EuNb2O6 (P4/mmm)

The starting structure is that of EuTa2O6 (Pmmm), with Ta replaced by Nb.

VASP relaxed the cell in PBEsol, with PBE PAW potentials (O, Nb_sv, Eu), a 520 eV cutoff, Gaussian smearing of 0.1 eV. A copy was also relaxed with the machine-learned potential SevenNet-0.

Computing times, on virtual CPUs of a shared server
Method | k-points | Work | Runs | Total CPU time
PBEsol (VASP) | 8×8×4 | 6 cells of 9 atoms, relaxed | 27 | 17 h
SevenNet-0 | n/a | 6 cells of 9 atoms, relaxed, some with phonons and elastic constants | 45 | under 20 s
This crystal was computed as one of a series. A total includes any relaxation, mostly from another method's geometry, and further runs for band edges, spin states, other properties or references, whose cells and meshes can differ.

A machine-learned potential finds that this structure, once disturbed, distorts and gains at least 8 meV per atom. PBEsol often misses the gap of magnetic compounds like this one. PBEsol: Without U the 4f levels lie too near the Fermi level. The spins were started parallel, and another order may lie lower.

Property | Method and value
Formation energy (eV/atom) | PBEsol gives −2.986, SevenNet-0 gives −2.783
Spin moment per atom (μB) | PBEsol gives 0.74
Volume per atom (Å³) | PBEsol gives 13.51, SevenNet-0 gives 14.25
Bulk modulus (GPa) | SevenNet-0 gives 173

It has no band gap in PBEsol, and the states at the Fermi level are mainly Eu f.

At 0 K, SevenNet-0 finds it unstable, with imaginary vibration at the zone centre (down to 68i cm⁻¹).

data_EuNb2O6
_symmetry_space_group_name_H-M 'P4/mmm'
_symmetry_Int_Tables_number 123
_cell_length_a 3.918
_cell_length_b 3.918
_cell_length_c 7.924
_cell_angle_alpha 90
_cell_angle_beta 90
_cell_angle_gamma 90
loop_
_atom_site_label
_atom_site_fract_x
_atom_site_fract_y
_atom_site_fract_z
O1 0 0.5 0.2252
O2 0.5 0.5 0.5
O3 0.5 0.5 0
Nb1 0.5 0.5 0.259
Eu1 0 0 0